Trigonal Bi2P2Se3 from first principles

The starting structure is that of Bi4Te3 (R-3m), with Te replaced by Se and half of the Bi replaced by P in one ordered arrangement.

Method
VASP relaxed the cell in PBEsol, with PBE PAW potentials (P, Se, Bi_d), a 450 eV cutoff, Gaussian smearing of 0.1 eV. A copy was also relaxed with the machine-learned potential PET-MAD-S 1.6.

Computing times, on virtual CPUs of a shared server
Method | k-points | One run
PBEsol (VASP) | 12×12×12 | 2.3 min on 4 CPUs
r2SCAN (VASP) | 12×12×12 | 9.7 min on 4 CPUs
PET-MAD-S 1.6 | n/a | under 1 s on 1 CPU
One run is the wall time to compute the 7-atom cell from scratch, at fixed geometry with those k-points, plus any analysis of its bands, orbitals and charges, which differs between methods.

A machine-learned potential finds that this structure, once disturbed, distorts and gains at least 94 meV per atom. The density of states is a broadened average over interpolated bands, and can be 20% or more from the value at the Fermi level itself. The formation energy's elemental references include orthorhombic P.

Structure
The crystal is trigonal, R-3m (No. 166, hexagonal axes), with a = 3.537 Å, c = 44.416 Å. Its sites are P 6c (0, 0, 0.2956); Se 3a (0, 0, 0), 6c (0, 0, 0.4041); Bi 6c (0, 0, 0.1365).

Properties
Formation energy (eV/atom): PBEsol gives 0.062, PET-MAD-S 1.6 gives 0.128
Volume per atom (Å³): PBEsol gives 22.91, PET-MAD-S 1.6 gives 25.53
Bulk modulus (GPa): PET-MAD-S 1.6 gives 26
Density of states at E_F (states/eV per atom): PBEsol gives 0.27
Highest phonon at Γ (cm⁻¹): PET-MAD-S 1.6 gives 323

It has no band gap in PBEsol. Local-orbital RPBE in the program SIESTA disagrees on the volume per atom, giving 27.38 Å³.

Stability
At 0 K, local-orbital RPBE in the program SIESTA finds it unstable, with imaginary vibration at the zone centre (down to 40i cm⁻¹). In PBEsol it is unstable against its elements.